Relaxed structures: LaHfNO2

In LaHfNO2, every La atom was replaced by Y or Lu. Each began in the structure of LaHfNO2, and the atoms and the lattice relaxed within its symmetry.

YHfNO2 (Pmma), unstable to distortion according to a learned potential, relaxed in PBEsol (VASP):
{"group": "Pmma", "cell": {"a": 5.888, "b": 3.838, "c": 5.903}, "sites": [["Hf", "2f", 0.25, 0.5, 0.2663], ["N", "2d", 0, 0.5, 0.5], ["O", "2b", 0, 0.5, 0], ["O", "2e", 0.25, 0, 0.1667], ["Y", "2e", 0.25, 0, 0.7927]]}

LuHfNO2 (Pmma), unstable to distortion according to a learned potential, relaxed in PBEsol (VASP):
{"group": "Pmma", "cell": {"a": 5.892, "b": 3.808, "c": 5.892}, "sites": [["Hf", "2f", 0.25, 0.5, 0.2677], ["Lu", "2e", 0.25, 0, 0.7971], ["N", "2d", 0, 0.5, 0.5], ["O", "2b", 0, 0.5, 0], ["O", "2e", 0.25, 0, 0.1626]]}
